Crystal record: Ge2Ga2Te5 (Cm)

This crystal was built from Ge2Bi2Te5 (Cm; itself made from Ge2Sb2Te5 by substitution) by replacing Bi by Ga.

Structure relaxed by PBE in the program VASP. Relaxed separately: the machine-learned potential PET-OMat-S.

Computing times, on virtual CPUs of a shared server
Method | k-points | One run
PBE (VASP) | 6×6×5 | not given
r2SCAN (GPAW) | 6×6×5 | 8.1 min on 8 CPUs
HSE06 (VASP) | 3×3×3 | not given
PET-OMat-S | n/a | under 1 s on 1 CPU
One run is the wall time to compute the 9-atom cell from scratch, at fixed geometry with those k-points, plus any analysis of its bands, orbitals and charges, which differs between methods.

A machine-learned potential finds that this structure, once disturbed, distorts and gains at least 41 meV per atom. The density of states is a broadened average over interpolated bands, and can be 20% or more from the value at the Fermi level itself.

Property | Method and value
Formation energy (eV/atom) | PBE gives −0.100, PET-OMat-S gives −0.103
Volume per atom (Å³) | PBE gives 28.86, PET-OMat-S gives 29.26
Density of states at E_F (states/eV per atom) | PBE gives 0.30

It has no band gap in PBE, and the states at the Fermi level are mainly Te p.

At 0 K, PET-OMat-S finds it unstable, with imaginary vibration at the zone centre (down to 73i cm⁻¹).

The crystal is monoclinic (Cm). Its primitive cell in POSCAR format:
Ge2Ga2Te5
1.0
-4.8544 4.4968 -2.9609
-4.8544 4.4968 2.9609
9.6389 0.1072 0
Ge Te Ga
2 5 2
Direct
0.4996 0.4996 0.0136
0.2909 0.2909 0.202
0.3729 0.3729 0.5667
0.2051 0.2051 0.8057
0.9971 0.9971 0.9709
0.8154 0.8154 0.2102
0.6051 0.6051 0.3878
0.1128 0.1128 0.4519
0.9011 0.9011 0.5912